Crystal record: Hf4Zr3C3N4 (I4mm)

The starting structure is that of HfN (Fm-3m), with 3/7 of the N replaced by C and 3/7 of the Hf replaced by Zr in one ordered arrangement.

How was it computed?
The geometry is from PBE (Quantum ESPRESSO, 45 Ry cutoff) under symmetry constraints. Values from the machine-learned potential PET-MAD-S 1.6 follow a separate relaxation.

Computing times, on virtual CPUs of a shared server
Method | k-points | One run
PBE (Quantum ESPRESSO) | 9×9×9 | 7.6 min on 16 CPUs
PET-MAD-S 1.6 | n/a | under 1 s on 1 CPU
One run is the wall time to compute the 14-atom cell from scratch, at fixed geometry with those k-points, plus any analysis of its bands, orbitals and charges, which differs between methods.

The density of states is a broadened average over interpolated bands, and can be 20% or more from the value at the Fermi level itself. The formation energy's elemental references include diamond-cubic C. The k-mesh alone can make changes of about 3% in the density of states, so its trend here is hardly resolved.

Where are the atoms?
The crystal is tetragonal (I4mm). Its primitive cell in POSCAR format:
Hf4Zr3C3N4
1.0
3.2609 0 0
0 0 -3.2609
1.6305 16.1605 1.6305
C N Zr Hf
3 4 3 4
Direct
0.9289 0.0711 0.1423
0.7861 0.2139 0.4278
0.2136 0.7864 0.5729
0.3577 0.6423 0.2846
0.6413 0.3587 0.7174
0.0716 0.9284 0.8568
0.5009 0.4991 0.9983
0.9997 0.0003 0.0005
0.8571 0.1429 0.2857
0.1435 0.8565 0.7129
0.4292 0.5708 0.1416
0.2852 0.7148 0.4296
0.7143 0.2857 0.5714
0.5709 0.4291 0.8582

What is known of its stability?
At 0 K, PET-MAD-S 1.6 finds no imaginary vibration in a supercell of 56 atoms.

What does the calculation predict?
Property | Method and value
Formation energy (eV/atom) | PBE gives −1.455, PET-MAD-S 1.6 gives −1.635
Volume per atom (Å³) | PBE gives 12.27, PET-MAD-S 1.6 gives 12.22
Bulk modulus (GPa) | PET-MAD-S 1.6 gives 215
Density of states within 0.4 eV of E_F (states/eV per atom) | PBE gives 0.24

It has no band gap in PBE, and the states at the Fermi level are mainly Zr d and Hf d.